Crystal record: Ru4SiGe (Pmc21)

Ru4SiGe was derived from Ru2Si (Pnma) by making a 1 + 1 superlattice of Si and Ge (010) planes.

How was it computed?
r2SCAN: meta-GGA DFT (our DFT code), gave the structure
HSE06: hybrid DFT (our DFT code), at the r2SCAN geometry
PBEsol: plane-wave DFT (our DFT code), relaxed for itself
MACE-MPA-0: machine-learned potential, relaxed for itself

Computing times, on virtual CPUs of a shared Intel Xeon server
Method | k-points | One run
r2SCAN (our DFT code) | 7×6×4 | 3.7 min on 1 CPU
r2SCAN (VASP) | 7×6×4 | not given
PBEsol (our DFT code) | 7×6×4 | 98 s on 1 CPU
MS-PBEl (VASP) | 7×6×4 | not given
r2SCAN+D3(BJ) (our DFT code) | 7×6×4 | 2.2 min on 1 CPU
HSE06 (our DFT code) | 7×6×4 | 3.9 min on 6 CPUs
MACE-MPA-0 | n/a | under 1 s on 1 CPU
One run is the wall time to compute the 12-atom cell from scratch, at fixed geometry with those k-points, plus any analysis of its bands, orbitals and charges, which differs between methods.

HSE06 tends to make a metal's bands too wide and its moments too large, so a GGA is often nearer to measurement. The density of states is a broadened average over interpolated bands, and can be 20% or more from the value at the Fermi level itself.

Where are the atoms?
data_Ru4SiGe
_symmetry_space_group_name_H-M 'Pmc21'
_symmetry_Int_Tables_number 26
_cell_length_a 4.053
_cell_length_b 7.453
_cell_length_c 5.312
_cell_angle_alpha 90
_cell_angle_beta 90
_cell_angle_gamma 90
loop_
_atom_site_label
_atom_site_fract_x
_atom_site_fract_y
_atom_site_fract_z
Ge1 0.5 0.1512 0.2999
Si1 0 0.6526 0.2012
Ru1 0.5 0.4643 0.4882
Ru2 0 0.0373 0.5166
Ru3 0.5 0.1902 0.8308
Ru4 0 0.3209 0.1632

What is known of its stability?
At 0 K, PBEsol finds no imaginary vibration at the zone centre.

What does the calculation predict?
Property | r2SCAN | HSE06 | PBEsol | MACE-MPA-0
Formation energy (eV/atom) | −0.237 | n/a | −0.269 | −0.244
Volume per atom (Å³) | 13.37 | n/a | 13.22 | 13.61
Bulk modulus (GPa) | n/a | n/a | 273 | 294
Density of states within 0.4 eV of E_F (states/eV per atom) | 0.79 | 0.55 | 0.84 | n/a
Shear modulus (GPa) | n/a | n/a | 107 | 99
Debye temperature from elasticity (K) | n/a | n/a | 449 | 435

It has no band gap in r2SCAN, and the states at the Fermi level are mainly Ru d. It has none in HSE06 either.